Relaxed structures: MnAlGe

Hydrostatic pressure was applied to MnAlGe. The atoms and the lattice relaxed at each pressure.

MnAlGe (P4/nmm), spin-polarized, relaxed in HSEsol (doubtful):
{"group": "P4/nmm", "origin": 2, "cell": {"a": 3.98, "c": 6.007}, "sites": [["Al", "2c", 0.25, 0.25, 0.6949], ["Ge", "2c", 0.25, 0.25, 0.2803], ["Mn", "2a", 0.25, 0.75, 0]]}

MnAlGe (P4/nmm), at 5 GPa, spin-polarized, relaxed in r2SCAN:
{"group": "P4/nmm", "origin": 2, "cell": {"a": 3.802, "c": 5.917}, "sites": [["Al", "2c", 0.25, 0.25, 0.6995], ["Ge", "2c", 0.25, 0.25, 0.2824], ["Mn", "2a", 0.25, 0.75, 0]]}

MnAlGe (P4/nmm), at 5 GPa, spin-polarized, relaxed in PBEsol:
{"group": "P4/nmm", "origin": 2, "cell": {"a": 3.801, "c": 5.771}, "sites": [["Al", "2c", 0.25, 0.25, 0.7055], ["Ge", "2c", 0.25, 0.25, 0.2748], ["Mn", "2a", 0.25, 0.75, 0]]}

MnAlGe (P4/nmm), at 5 GPa, spin-polarized, relaxed in r2SCAN+rVV10:
{"group": "P4/nmm", "origin": 2, "cell": {"a": 3.791, "c": 5.906}, "sites": [["Al", "2c", 0.25, 0.25, 0.6994], ["Ge", "2c", 0.25, 0.25, 0.2822], ["Mn", "2a", 0.25, 0.75, 0]]}

MnAlGe (P4/nmm), at 5 GPa, spin-polarized, relaxed in HSE06 (doubtful):
{"group": "P4/nmm", "origin": 2, "cell": {"a": 3.933, "c": 5.991}, "sites": [["Al", "2c", 0.25, 0.25, 0.6947], ["Ge", "2c", 0.25, 0.25, 0.283], ["Mn", "2a", 0.25, 0.75, 0]]}

MnAlGe (P4/nmm), at 10 GPa, spin-polarized, relaxed in r2SCAN:
{"group": "P4/nmm", "origin": 2, "cell": {"a": 3.756, "c": 5.858}, "sites": [["Al", "2c", 0.25, 0.25, 0.6994], ["Ge", "2c", 0.25, 0.25, 0.2823], ["Mn", "2a", 0.25, 0.75, 0]]}

MnAlGe (P4/nmm), at 10 GPa, spin-polarized, relaxed in PBEsol:
{"group": "P4/nmm", "origin": 2, "cell": {"a": 3.761, "c": 5.723}, "sites": [["Al", "2c", 0.25, 0.25, 0.7049], ["Ge", "2c", 0.25, 0.25, 0.2756], ["Mn", "2a", 0.25, 0.75, 0]]}

MnAlGe (P4/nmm), at 10 GPa, spin-polarized, relaxed in r2SCAN+rVV10:
{"group": "P4/nmm", "origin": 2, "cell": {"a": 3.746, "c": 5.849}, "sites": [["Al", "2c", 0.25, 0.25, 0.6992], ["Ge", "2c", 0.25, 0.25, 0.2822], ["Mn", "2a", 0.25, 0.75, 0]]}

MnAlGe (P4/nmm), at 10 GPa, spin-polarized, relaxed in HSE06 (doubtful):
{"group": "P4/nmm", "origin": 2, "cell": {"a": 3.859, "c": 5.932}, "sites": [["Al", "2c", 0.25, 0.25, 0.6948], ["Ge", "2c", 0.25, 0.25, 0.2835], ["Mn", "2a", 0.25, 0.75, 0]]}

MnAlGe (P4/nmm), at 15 GPa, spin-polarized, relaxed in r2SCAN:
{"group": "P4/nmm", "origin": 2, "cell": {"a": 3.717, "c": 5.812}, "sites": [["Al", "2c", 0.25, 0.25, 0.6991], ["Ge", "2c", 0.25, 0.25, 0.2826], ["Mn", "2a", 0.25, 0.75, 0]]}

MnAlGe (P4/nmm), at 15 GPa, spin-polarized, relaxed in PBEsol:
{"group": "P4/nmm", "origin": 2, "cell": {"a": 3.725, "c": 5.681}, "sites": [["Al", "2c", 0.25, 0.25, 0.7044], ["Ge", "2c", 0.25, 0.25, 0.2763], ["Mn", "2a", 0.25, 0.75, 0]]}

MnAlGe (P4/nmm), at 15 GPa, spin-polarized, relaxed in r2SCAN+rVV10:
{"group": "P4/nmm", "origin": 2, "cell": {"a": 3.709, "c": 5.805}, "sites": [["Al", "2c", 0.25, 0.25, 0.6988], ["Ge", "2c", 0.25, 0.25, 0.2825], ["Mn", "2a", 0.25, 0.75, 0]]}

MnAlGe (P4/nmm), at 15 GPa, spin-polarized, relaxed in HSE06 (doubtful):
{"group": "P4/nmm", "origin": 2, "cell": {"a": 3.79, "c": 5.894}, "sites": [["Al", "2c", 0.25, 0.25, 0.6944], ["Ge", "2c", 0.25, 0.25, 0.2845], ["Mn", "2a", 0.25, 0.75, 0]]}

MnAlGe (P4/nmm), at 20 GPa, spin-polarized, relaxed in r2SCAN:
{"group": "P4/nmm", "origin": 2, "cell": {"a": 3.683, "c": 5.772}, "sites": [["Al", "2c", 0.25, 0.25, 0.6987], ["Ge", "2c", 0.25, 0.25, 0.283], ["Mn", "2a", 0.25, 0.75, 0]]}

MnAlGe (P4/nmm), at 20 GPa, spin-polarized, relaxed in PBEsol:
{"group": "P4/nmm", "origin": 2, "cell": {"a": 3.693, "c": 5.644}, "sites": [["Al", "2c", 0.25, 0.25, 0.704], ["Ge", "2c", 0.25, 0.25, 0.277], ["Mn", "2a", 0.25, 0.75, 0]]}

MnAlGe (P4/nmm), at 20 GPa, spin-polarized, relaxed in r2SCAN+rVV10:
{"group": "P4/nmm", "origin": 2, "cell": {"a": 3.676, "c": 5.765}, "sites": [["Al", "2c", 0.25, 0.25, 0.6985], ["Ge", "2c", 0.25, 0.25, 0.2829], ["Mn", "2a", 0.25, 0.75, 0]]}

MnAlGe (P4/nmm), at 20 GPa, spin-polarized, relaxed in HSEsol:
{"group": "P4/nmm", "origin": 2, "cell": {"a": 3.659, "c": 5.792}, "sites": [["Al", "2c", 0.25, 0.25, 0.6961], ["Ge", "2c", 0.25, 0.25, 0.2841], ["Mn", "2a", 0.25, 0.75, 0]]}

MnAlGe (P4/nmm), at 20 GPa, spin-polarized, relaxed in HSE06:
{"group": "P4/nmm", "origin": 2, "cell": {"a": 3.694, "c": 5.845}, "sites": [["Al", "2c", 0.25, 0.25, 0.6958], ["Ge", "2c", 0.25, 0.25, 0.2859], ["Mn", "2a", 0.25, 0.75, 0]]}
